Tetragonal Ba3HfNb2O9 from first principles

Ba3HfNb2O9 was modelled from Ba3HfTi2O9 (P4mm; itself made from BaTiO3 by substitution) by replacing Ti by Nb.

Structure relaxed by PBE in the program VASP. Relaxed separately: the machine-learned potential MACE-MPA-0.

Computing times, on virtual CPUs of a shared server
Method | k-points | One run
PBE (VASP) | 8×8×3 | 3.9 min on 4 CPUs
MACE-MPA-0 | n/a | 1.2 s on 1 CPU
One run is the wall time to compute the 15-atom cell from scratch, at fixed geometry with those k-points, plus any analysis of its bands, orbitals and charges, which differs between methods.

The density of states is a broadened average over interpolated bands, and can be 20% or more from the value at the Fermi level itself.

Property | Method and value
Formation energy (eV/atom) | PBE gives −3.021, MACE-MPA-0 gives −3.109
Volume per atom (Å³) | PBE gives 14.33, MACE-MPA-0 gives 14.52
Bulk modulus (GPa) | MACE-MPA-0 gives 156
Density of states within 0.4 eV of E_F (states/eV per atom) | PBE gives 0.19

It has no band gap in PBE, and the states at the Fermi level are mainly Nb d.

At 0 K, MACE-MPA-0 finds no imaginary vibration in a supercell of 60 atoms.

data_Ba3HfNb2O9
_symmetry_space_group_name_H-M 'P4/mmm'
_symmetry_Int_Tables_number 123
_cell_length_a 4.148
_cell_length_b 4.148
_cell_length_c 12.493
_cell_angle_alpha 90
_cell_angle_beta 90
_cell_angle_gamma 90
loop_
_atom_site_label
_atom_site_fract_x
_atom_site_fract_y
_atom_site_fract_z
O1 0 0.5 0.1646
O2 0 0 0
O3 0 0 0.3308
O4 0 0.5 0.5
Nb1 0 0 0.1638
Ba1 0.5 0.5 0
Ba2 0.5 0.5 0.3315
Hf1 0 0 0.5